Relaxed structures: SbSO

A uniaxial stress strained SbSO along [110]. Positive strain is tensile. Indices refer to the conventional cell of the ordered crystal (I4/mmm). The atoms and the rest of the lattice relaxed, so that the only stress is the imposed one.

SbSO (I4/mmm), relaxed in r2SCAN+D3(BJ)-ATM+SOC (our DFT code):
{"group": "I4/mmm", "cell": {"a": 3.812, "c": 14.243}, "sites": [["O", "4d", 0, 0.5, 0.25], ["S", "4e", 0, 0, 0.4281], ["Sb", "4e", 0, 0, 0.1634]]}

SbSO (I4/mmm), relaxed in HISS (our DFT code):
{"group": "I4/mmm", "cell": {"a": 3.791, "c": 14.267}, "sites": [["O", "4d", 0, 0.5, 0.25], ["S", "4e", 0, 0, 0.4287], ["Sb", "4e", 0, 0, 0.1648]]}

SbSO (I4/mmm), relaxed in AM05 (SIESTA):
{"group": "I4/mmm", "cell": {"a": 3.853, "c": 14.167}, "sites": [["O", "4d", 0, 0.5, 0.25], ["S", "4e", 0, 0, 0.4267], ["Sb", "4e", 0, 0, 0.1612]]}

SbSO (I4/mmm), -2% uniaxial strain along [110], relaxed in r2SCAN (our DFT code):
{"group": "Fmmm", "cell": {"a": 5.3, "b": 5.422, "c": 14.431}, "sites": [["O", "8f", 0.25, 0.25, 0.25], ["S", "8i", 0, 0, 0.4288], ["Sb", "8i", 0, 0, 0.164]]}

SbSO (I4/mmm), -2% uniaxial strain along [110], relaxed in PBEsol (our DFT code):
{"group": "Fmmm", "cell": {"a": 5.279, "b": 5.399, "c": 14.272}, "sites": [["O", "8f", 0.25, 0.25, 0.25], ["S", "8i", 0, 0, 0.4278], ["Sb", "8i", 0, 0, 0.1626]]}

SbSO (I4/mmm), -2% uniaxial strain along [110], relaxed in r2SCAN+D3(BJ)-ATM+SOC (our DFT code):
{"group": "Fmmm", "cell": {"a": 5.283, "b": 5.404, "c": 14.34}, "sites": [["O", "8f", 0.25, 0.25, 0.25], ["S", "8i", 0, 0, 0.4286], ["Sb", "8i", 0, 0, 0.1634]]}

SbSO (I4/mmm), -2% uniaxial strain along [110], relaxed in HSE06 (our DFT code):
{"group": "Fmmm", "cell": {"a": 5.277, "b": 5.399, "c": 14.433}, "sites": [["O", "8f", 0.25, 0.25, 0.25], ["S", "8i", 0, 0, 0.429], ["Sb", "8i", 0, 0, 0.1644]]}

SbSO (I4/mmm), -2% uniaxial strain along [110], relaxed in HISS (our DFT code):
{"group": "Fmmm", "cell": {"a": 5.254, "b": 5.375, "c": 14.357}, "sites": [["O", "8f", 0.25, 0.25, 0.25], ["S", "8i", 0, 0, 0.4292], ["Sb", "8i", 0, 0, 0.1647]]}

SbSO (I4/mmm), -2% uniaxial strain along [110], relaxed in AM05 (SIESTA):
{"group": "Fmmm", "cell": {"a": 5.34, "b": 5.464, "c": 14.265}, "sites": [["O", "8f", 0.25, 0.25, 0.25], ["S", "8i", 0, 0, 0.4272], ["Sb", "8i", 0, 0, 0.1611]]}

SbSO (I4/mmm), -1% uniaxial strain along [110], relaxed in r2SCAN (our DFT code):
{"group": "Fmmm", "cell": {"a": 5.354, "b": 5.416, "c": 14.379}, "sites": [["O", "8f", 0.25, 0.25, 0.25], ["S", "8i", 0, 0, 0.4286], ["Sb", "8i", 0, 0, 0.164]]}

SbSO (I4/mmm), -1% uniaxial strain along [110], relaxed in PBEsol (our DFT code):
{"group": "Fmmm", "cell": {"a": 5.332, "b": 5.392, "c": 14.216}, "sites": [["O", "8f", 0.25, 0.25, 0.25], ["S", "8i", 0, 0, 0.4276], ["Sb", "8i", 0, 0, 0.1626]]}

SbSO (I4/mmm), -1% uniaxial strain along [110], relaxed in r2SCAN+D3(BJ)-ATM+SOC (our DFT code):
{"group": "Fmmm", "cell": {"a": 5.337, "b": 5.398, "c": 14.287}, "sites": [["O", "8f", 0.25, 0.25, 0.25], ["S", "8i", 0, 0, 0.4283], ["Sb", "8i", 0, 0, 0.1634]]}

SbSO (I4/mmm), -1% uniaxial strain along [110], relaxed in HSE06 (our DFT code):
{"group": "Fmmm", "cell": {"a": 5.331, "b": 5.392, "c": 14.384}, "sites": [["O", "8f", 0.25, 0.25, 0.25], ["S", "8i", 0, 0, 0.4287], ["Sb", "8i", 0, 0, 0.1644]]}

SbSO (I4/mmm), -1% uniaxial strain along [110], relaxed in HISS (our DFT code):
{"group": "Fmmm", "cell": {"a": 5.308, "b": 5.368, "c": 14.309}, "sites": [["O", "8f", 0.25, 0.25, 0.25], ["S", "8i", 0, 0, 0.4289], ["Sb", "8i", 0, 0, 0.1647]]}

SbSO (I4/mmm), -1% uniaxial strain along [110], relaxed in AM05 (SIESTA):
{"group": "Fmmm", "cell": {"a": 5.395, "b": 5.456, "c": 14.212}, "sites": [["O", "8f", 0.25, 0.25, 0.25], ["S", "8i", 0, 0, 0.4269], ["Sb", "8i", 0, 0, 0.1611]]}

SbSO (I4/mmm), +1% uniaxial strain along [110], relaxed in r2SCAN (our DFT code):
{"group": "Fmmm", "cell": {"a": 5.402, "b": 5.463, "c": 14.297}, "sites": [["O", "8f", 0.25, 0.25, 0.25], ["S", "8i", 0, 0, 0.4282], ["Sb", "8i", 0, 0, 0.1642]]}

SbSO (I4/mmm), +1% uniaxial strain along [110], relaxed in PBEsol (our DFT code):
{"group": "Fmmm", "cell": {"a": 5.379, "b": 5.44, "c": 14.124}, "sites": [["O", "8f", 0.25, 0.25, 0.25], ["S", "8i", 0, 0, 0.4271], ["Sb", "8i", 0, 0, 0.1627]]}

SbSO (I4/mmm), +1% uniaxial strain along [110], relaxed in r2SCAN+D3(BJ)-ATM+SOC (our DFT code):
{"group": "Fmmm", "cell": {"a": 5.385, "b": 5.445, "c": 14.205}, "sites": [["O", "8f", 0.25, 0.25, 0.25], ["S", "8i", 0, 0, 0.4279], ["Sb", "8i", 0, 0, 0.1635]]}

SbSO (I4/mmm), +1% uniaxial strain along [110], relaxed in HSE06 (our DFT code):
{"group": "Fmmm", "cell": {"a": 5.378, "b": 5.439, "c": 14.306}, "sites": [["O", "8f", 0.25, 0.25, 0.25], ["S", "8i", 0, 0, 0.4283], ["Sb", "8i", 0, 0, 0.1646]]}

SbSO (I4/mmm), +1% uniaxial strain along [110], relaxed in HISS (our DFT code):
{"group": "Fmmm", "cell": {"a": 5.355, "b": 5.415, "c": 14.232}, "sites": [["O", "8f", 0.25, 0.25, 0.25], ["S", "8i", 0, 0, 0.4285], ["Sb", "8i", 0, 0, 0.165]]}

SbSO (I4/mmm), +1% uniaxial strain along [110], relaxed in AM05 (SIESTA):
{"group": "Fmmm", "cell": {"a": 5.442, "b": 5.504, "c": 14.127}, "sites": [["O", "8f", 0.25, 0.25, 0.25], ["S", "8i", 0, 0, 0.4265], ["Sb", "8i", 0, 0, 0.1613]]}

SbSO (I4/mmm), +2% uniaxial strain along [110], relaxed in r2SCAN (our DFT code):
{"group": "Fmmm", "cell": {"a": 5.395, "b": 5.517, "c": 14.265}, "sites": [["O", "8f", 0.25, 0.25, 0.25], ["S", "8i", 0, 0, 0.428], ["Sb", "8i", 0, 0, 0.1643]]}

SbSO (I4/mmm), +2% uniaxial strain along [110], relaxed in PBEsol (our DFT code):
{"group": "Fmmm", "cell": {"a": 5.373, "b": 5.494, "c": 14.084}, "sites": [["O", "8f", 0.25, 0.25, 0.25], ["S", "8i", 0, 0, 0.4269], ["Sb", "8i", 0, 0, 0.1629]]}

SbSO (I4/mmm), +2% uniaxial strain along [110], relaxed in r2SCAN+D3(BJ)-ATM+SOC (our DFT code):
{"group": "Fmmm", "cell": {"a": 5.379, "b": 5.499, "c": 14.172}, "sites": [["O", "8f", 0.25, 0.25, 0.25], ["S", "8i", 0, 0, 0.4277], ["Sb", "8i", 0, 0, 0.1637]]}

SbSO (I4/mmm), +2% uniaxial strain along [110], relaxed in HSE06 (our DFT code):
{"group": "Fmmm", "cell": {"a": 5.372, "b": 5.493, "c": 14.276}, "sites": [["O", "8f", 0.25, 0.25, 0.25], ["S", "8i", 0, 0, 0.4282], ["Sb", "8i", 0, 0, 0.1648]]}

SbSO (I4/mmm), +2% uniaxial strain along [110], relaxed in HISS (our DFT code):
{"group": "Fmmm", "cell": {"a": 5.348, "b": 5.469, "c": 14.201}, "sites": [["O", "8f", 0.25, 0.25, 0.25], ["S", "8i", 0, 0, 0.4283], ["Sb", "8i", 0, 0, 0.1651]]}

SbSO (I4/mmm), +2% uniaxial strain along [110], relaxed in AM05 (SIESTA):
{"group": "Fmmm", "cell": {"a": 5.435, "b": 5.558, "c": 14.09}, "sites": [["O", "8f", 0.25, 0.25, 0.25], ["S", "8i", 0, 0, 0.4263], ["Sb", "8i", 0, 0, 0.1615]]}

SbSO (I4/mmm), +2% uniaxial strain along [110], other dimensions held, relaxed in r2SCAN (our DFT code):
{"group": "Fmmm", "cell": {"a": 5.408, "b": 5.517, "c": 14.337}, "sites": [["O", "8f", 0.25, 0.25, 0.25], ["S", "8i", 0, 0, 0.4283], ["Sb", "8i", 0, 0, 0.1647]]}

SbSO (I4/mmm), +2% uniaxial strain along [110], other dimensions held, relaxed in PBEsol (our DFT code):
{"group": "Fmmm", "cell": {"a": 5.386, "b": 5.494, "c": 14.167}, "sites": [["O", "8f", 0.25, 0.25, 0.25], ["S", "8i", 0, 0, 0.4272], ["Sb", "8i", 0, 0, 0.1633]]}

SbSO (I4/mmm), +2% uniaxial strain along [110], other dimensions held, relaxed in r2SCAN+D3(BJ)-ATM+SOC (our DFT code):
{"group": "Fmmm", "cell": {"a": 5.391, "b": 5.499, "c": 14.237}, "sites": [["O", "8f", 0.25, 0.25, 0.25], ["S", "8i", 0, 0, 0.4279], ["Sb", "8i", 0, 0, 0.1641]]}

SbSO (I4/mmm), +2% uniaxial strain along [110], other dimensions held, relaxed in HSE06 (our DFT code):
{"group": "Fmmm", "cell": {"a": 5.385, "b": 5.493, "c": 14.336}, "sites": [["O", "8f", 0.25, 0.25, 0.25], ["S", "8i", 0, 0, 0.4284], ["Sb", "8i", 0, 0, 0.1651]]}

SbSO (I4/mmm), +2% uniaxial strain along [110], other dimensions held, relaxed in HISS (our DFT code):
{"group": "Fmmm", "cell": {"a": 5.361, "b": 5.469, "c": 14.269}, "sites": [["O", "8f", 0.25, 0.25, 0.25], ["S", "8i", 0, 0, 0.4286], ["Sb", "8i", 0, 0, 0.1655]]}

SbSO (I4/mmm), +2% uniaxial strain along [110], other dimensions held, relaxed in AM05 (SIESTA):
{"group": "Fmmm", "cell": {"a": 5.449, "b": 5.558, "c": 14.167}, "sites": [["O", "8f", 0.25, 0.25, 0.25], ["S", "8i", 0, 0, 0.4266], ["Sb", "8i", 0, 0, 0.1619]]}
